Relaxed structures: Fe2Co2PtNi7

In Fe2Co2PtNi7, one Pt atom in 4 was replaced by Ag or Pb. All runs used one cell of 48 atoms, in which the atoms and the lattice relaxed.

Fe2Co2PtNi7 (P4/mmm), spin-polarized, relaxed in r2SCAN:
{"group": "P4/mmm", "cell": {"a": 3.55, "c": 10.687}, "sites": [["Co", "2e", 0, 0.5, 0.5], ["Fe", "2g", 0, 0, 0.3387], ["Ni", "1c", 0.5, 0.5, 0], ["Ni", "2h", 0.5, 0.5, 0.3328], ["Ni", "4i", 0, 0.5, 0.1734], ["Pt", "1a", 0, 0, 0]]}

Fe2Co2PtNi7 (P4/mmm), spin-polarized, relaxed in PBEsol:
{"group": "P4/mmm", "cell": {"a": 3.528, "c": 10.562}, "sites": [["Co", "2e", 0, 0.5, 0.5], ["Fe", "2g", 0, 0, 0.3394], ["Ni", "1c", 0.5, 0.5, 0], ["Ni", "2h", 0.5, 0.5, 0.3366], ["Ni", "4i", 0, 0.5, 0.1755], ["Pt", "1a", 0, 0, 0]]}

Ag substituting for Pt in Fe2Co2PtNi7 (P4/mmm), 1 in 4, spin-polarized, relaxed in r2SCAN:
{"group": "I4/mmm", "cell": {"a": 7.099, "c": 21.407}, "sites": [["Ag", "2a", 0, 0, 0], ["Co", "16n", 0, 0.2492, 0.2498], ["Fe", "4e", 0, 0, 0.1683], ["Fe", "4e", 0, 0, 0.3306], ["Fe", "8g", 0, 0.5, 0.1697], ["Ni", "8h", 0.2483, 0.2483, 0.5], ["Ni", "16m", 0.2496, 0.2496, 0.3334], ["Ni", "16n", 0, 0.2499, 0.4133], ["Ni", "16n", 0, 0.2538, 0.0877], ["Pt", "2b", 0, 0, 0.5], ["Pt", "4c", 0, 0.5, 0]]}

Ag substituting for Pt in Fe2Co2PtNi7 (P4/mmm), 1 in 4, spin-polarized, relaxed in PBEsol:
{"group": "I4/mmm", "cell": {"a": 7.061, "c": 21.125}, "sites": [["Ag", "2a", 0, 0, 0], ["Co", "16n", 0, 0.2491, 0.2499], ["Fe", "4e", 0, 0, 0.1688], ["Fe", "4e", 0, 0, 0.3303], ["Fe", "8g", 0, 0.5, 0.1701], ["Ni", "8h", 0.2483, 0.2483, 0.5], ["Ni", "16m", 0.2497, 0.2497, 0.3316], ["Ni", "16n", 0, 0.2499, 0.4123], ["Ni", "16n", 0, 0.2531, 0.0885], ["Pt", "2b", 0, 0, 0.5], ["Pt", "4c", 0, 0.5, 0]]}

Pb substituting for Pt in Fe2Co2PtNi7 (P4/mmm), 1 in 4, spin-polarized, relaxed in r2SCAN:
{"group": "I4/mmm", "cell": {"a": 7.128, "c": 21.432}, "sites": [["Co", "16n", 0, 0.2489, 0.2497], ["Fe", "4e", 0, 0, 0.1687], ["Fe", "4e", 0, 0, 0.3304], ["Fe", "8g", 0, 0.5, 0.171], ["Ni", "8h", 0.2451, 0.2451, 0.5], ["Ni", "16m", 0.2489, 0.2489, 0.3329], ["Ni", "16n", 0, 0.2492, 0.4128], ["Ni", "16n", 0, 0.2583, 0.0892], ["Pb", "2a", 0, 0, 0], ["Pt", "2b", 0, 0, 0.5], ["Pt", "4c", 0, 0.5, 0]]}

Pb substituting for Pt in Fe2Co2PtNi7 (P4/mmm), 1 in 4, spin-polarized, relaxed in PBEsol:
{"group": "I4/mmm", "cell": {"a": 7.088, "c": 21.157}, "sites": [["Co", "16n", 0, 0.2488, 0.2497], ["Fe", "4e", 0, 0, 0.1691], ["Fe", "4e", 0, 0, 0.3302], ["Fe", "8g", 0, 0.5, 0.1713], ["Ni", "8h", 0.2454, 0.2454, 0.5], ["Ni", "16m", 0.249, 0.249, 0.3311], ["Ni", "16n", 0, 0.249, 0.4119], ["Ni", "16n", 0, 0.2573, 0.09], ["Pb", "2a", 0, 0, 0], ["Pt", "2b", 0, 0, 0.5], ["Pt", "4c", 0, 0.5, 0]]}
